Relaxed structures: Mg4PdPtCu6

In Mg4PdPtCu6, a fraction x of the Mg atoms was replaced by Cd. Every composition used one cell of 12 atoms with 4 of these sites, and the atoms and the lattice relaxed.

Mg4PdPtCu6 (R-3m), relaxed in r2SCAN (VASP):
{"group": "R-3m", "cell": {"a": 4.857, "c": 25.86}, "sites": [["Cu", "18h", 0.0002, 0.5001, 0.25], ["Mg", "6c", 0, 0, 0.1876], ["Mg", "6c", 0, 0, 0.3133], ["Pd", "3b", 0, 0, 0.5], ["Pt", "3a", 0, 0, 0]]}

Mg4PdPtCu6 (R-3m), relaxed in PBEsol (VASP):
{"group": "R-3m", "cell": {"a": 4.851, "c": 25.685}, "sites": [["Cu", "18h", 0.0003, 0.5002, 0.25], ["Mg", "6c", 0, 0, 0.1875], ["Mg", "6c", 0, 0, 0.3133], ["Pd", "3b", 0, 0, 0.5], ["Pt", "3a", 0, 0, 0]]}

Mg3CdPdPtCu6 (R3m), relaxed in PBEsol (VASP):
{"group": "R3m", "cell": {"a": 4.867, "c": 25.675}, "sites": [["Cd", "3a", 0, 0, 0.6879], ["Cu", "9b", 0.0005, 0.5003, 0.7503], ["Cu", "9b", 0.1669, 0.3338, 0.5827], ["Mg", "3a", 0, 0, 0.1876], ["Mg", "3a", 0, 0, 0.3143], ["Mg", "3a", 0, 0, 0.8117], ["Pd", "3a", 0, 0, 0.4999], ["Pt", "3a", 0, 0, 0.9994]]}

Mg2Cd2PdPtCu6 (R3m), relaxed in PBEsol (VASP):
{"group": "R3m", "cell": {"a": 4.875, "c": 25.672}, "sites": [["Cd", "3a", 0, 0, 0.3119], ["Cd", "3a", 0, 0, 0.8118], ["Cu", "9b", 0.0004, 0.5002, 0.2503], ["Cu", "9b", 0.1668, 0.3335, 0.0836], ["Mg", "3a", 0, 0, 0.187], ["Mg", "3a", 0, 0, 0.6864], ["Pd", "3a", 0, 0, 0.5005], ["Pt", "3a", 0, 0, 0.0006]]}

MgCd3PdPtCu6 (R3m), relaxed in PBEsol (VASP):
{"group": "R3m", "cell": {"a": 4.878, "c": 25.802}, "sites": [["Cd", "3a", 0, 0, 0.1892], ["Cd", "3a", 0, 0, 0.6875], ["Cd", "3a", 0, 0, 0.8113], ["Cu", "9b", 0.0008, 0.5004, 0.2503], ["Cu", "9b", 0.1671, 0.3342, 0.0827], ["Mg", "3a", 0, 0, 0.3138], ["Pd", "3a", 0, 0, 0.4998], ["Pt", "3a", 0, 0, 0.9995]]}

Cd4PdPtCu6 (R-3m), relaxed in PBEsol (VASP):
{"group": "R-3m", "cell": {"a": 4.891, "c": 25.861}, "sites": [["Cd", "6c", 0, 0, 0.1884], ["Cd", "6c", 0, 0, 0.3115], ["Cu", "18h", 0.0003, 0.5001, 0.25], ["Pd", "3b", 0, 0, 0.5], ["Pt", "3a", 0, 0, 0]]}
